Relaxed structures: GeSi2

One point defect at a time was put into GeSi2: Si vacancy (site 4 of 4); Ge vacancy (next to 1 Ge and 3 Si). The perfect cell has 36 atoms. Its lattice was held, and the atoms relaxed.

A neutral Si vacancy (site 4 of 4) in GeSi2 (Amm2), 36-atom cell, relaxed in r2SCAN:
35
Lattice="0 -5.8289 5.4237 0 5.8289 5.4237 -12.8443 0 0" pbc="T T T"
Si -4.397 0 0.34
Ge -9.022 0 2.42
Ge -3.961 0 2.685
Si -10.391 -1.962 2.804
Si -10.391 1.962 2.804
Si -2.531 -1.935 2.852
Si -2.531 1.935 2.852
Si -7.633 0 4.524
Si -7.572 -3.879 4.6
Si -7.572 3.879 4.6
Si -5.234 -3.889 4.725
Si -5.281 0 4.708
Si -5.234 3.889 4.725
Si -10.769 -1.982 5.131
Si -2.081 -1.928 5.14
Si -2.081 1.928 5.14
Si -10.769 1.982 5.131
Si -8.455 -1.955 5.599
Si -8.455 1.955 5.599
Si -4.392 -1.932 5.749
Si -4.392 1.932 5.749
Ge -11.657 -3.966 6.216
Ge -1.236 -3.888 6.235
Ge -1.236 3.888 6.235
Ge -11.657 3.966 6.216
Ge -1.171 0 6.259
Ge -11.552 0 6.42
Ge -8.782 -2.031 7.952
Ge -8.782 2.031 7.952
Ge -3.947 -1.939 8.098
Ge -3.947 1.939 8.098
Si -2.521 0 8.268
Si -9.97 0 8.443
Si -2.114 0 10.562
Si -8.725 0 10.753

A neutral Si vacancy (site 4 of 4) in GeSi2 (Amm2), 36-atom cell, relaxed in PBEsol:
35
Lattice="0 -5.823 5.4116 0 5.823 5.4116 -12.8384 0 0" pbc="T T T"
Si -4.396 0 0.339
Ge -9.013 0 2.433
Ge -3.953 0 2.684
Si -10.393 -1.954 2.807
Si -2.522 -1.934 2.838
Si -2.522 1.934 2.838
Si -10.393 1.954 2.807
Si -7.624 0 4.519
Si -7.582 -3.89 4.601
Si -7.582 3.89 4.601
Si -5.241 -3.887 4.718
Si -5.273 0 4.706
Si -5.241 3.887 4.718
Si -10.773 -1.998 5.133
Si -2.073 -1.932 5.126
Si -2.073 1.932 5.126
Si -10.773 1.998 5.133
Si -8.454 -1.952 5.581
Si -8.454 1.952 5.581
Si -4.385 -1.935 5.733
Si -4.385 1.935 5.733
Ge -11.611 -4.055 6.168
Ge -1.212 -3.891 6.214
Ge -1.168 0 6.241
Ge -1.212 3.891 6.214
Ge -11.611 4.055 6.168
Ge -11.542 0 6.411
Ge -8.788 -2.036 7.936
Ge -8.788 2.036 7.936
Ge -3.947 -1.94 8.082
Ge -3.947 1.94 8.082
Si -2.526 0 8.244
Si -9.979 0 8.427
Si -2.12 0 10.536
Si -8.785 0 10.736

A neutral Ge vacancy (next to 1 Ge and 3 Si) in GeSi2 (Amm2), 36-atom cell, relaxed in r2SCAN:
35
Lattice="0 -5.8289 5.4237 0 5.8289 5.4237 -12.8443 0 0" pbc="T T T"
Si -8.479 0 0.152
Si -4.424 0 0.378
Ge -8.833 0 2.5
Si -10.315 -1.919 2.693
Ge -3.915 0 2.721
Si -10.315 1.919 2.693
Si -2.465 -1.93 2.916
Si -2.465 1.93 2.916
Si -7.634 -3.863 4.591
Si -7.559 0 4.598
Si -7.634 3.863 4.591
Si -5.261 -3.865 4.759
Si -5.214 0 4.766
Si -5.261 3.865 4.759
Si -10.81 -1.653 4.96
Si -10.81 1.653 4.96
Si -2.006 -1.892 5.219
Si -2.006 1.892 5.219
Si -8.533 -1.897 5.589
Si -8.533 1.897 5.589
Si -4.344 -1.931 5.805
Si -4.344 1.931 5.805
Ge -11.623 -3.764 6.096
Ge -11.623 3.764 6.096
Ge -1.211 -3.887 6.261
Ge -1.211 3.887 6.261
Ge -0.984 0 6.436
Ge -8.98 -1.9 7.95
Ge -8.98 1.9 7.95
Si -10.552 0 8.127
Ge -3.912 -1.96 8.162
Ge -3.912 1.96 8.162
Si -2.509 0 8.33
Si -10.802 0 10.44
Si -2.12 0 10.615

A neutral Ge vacancy (next to 1 Ge and 3 Si) in GeSi2 (Amm2), 36-atom cell, relaxed in PBEsol:
35
Lattice="0 -5.823 5.4116 0 5.823 5.4116 -12.8384 0 0" pbc="T T T"
Si -8.491 0 0.134
Si -4.427 0 0.375
Ge -8.826 0 2.489
Si -10.33 -1.905 2.703
Ge -3.916 0 2.721
Si -10.33 1.905 2.703
Si -2.439 -1.924 2.926
Si -2.439 1.924 2.926
Si -7.646 -3.855 4.57
Si -7.558 0 4.59
Si -7.646 3.855 4.57
Si -5.269 -3.856 4.75
Si -5.213 0 4.764
Si -5.269 3.856 4.75
Si -10.841 -1.53 4.97
Si -10.841 1.53 4.97
Si -1.979 -1.863 5.231
Si -1.979 1.863 5.231
Si -8.56 -1.892 5.564
Si -8.56 1.892 5.564
Si -4.323 -1.928 5.793
Si -4.323 1.928 5.793
Ge -11.6 -3.735 6.066
Ge -11.6 3.735 6.066
Ge -1.198 -3.883 6.256
Ge -1.198 3.883 6.256
Ge -0.83 0 6.454
Ge -9.012 -1.889 7.931
Ge -9.012 1.889 7.931
Si -10.636 0 8.03
Ge -3.899 -1.954 8.156
Ge -3.899 1.954 8.156
Si -2.455 0 8.291
Si -10.808 0 10.372
Si -2.123 0 10.588
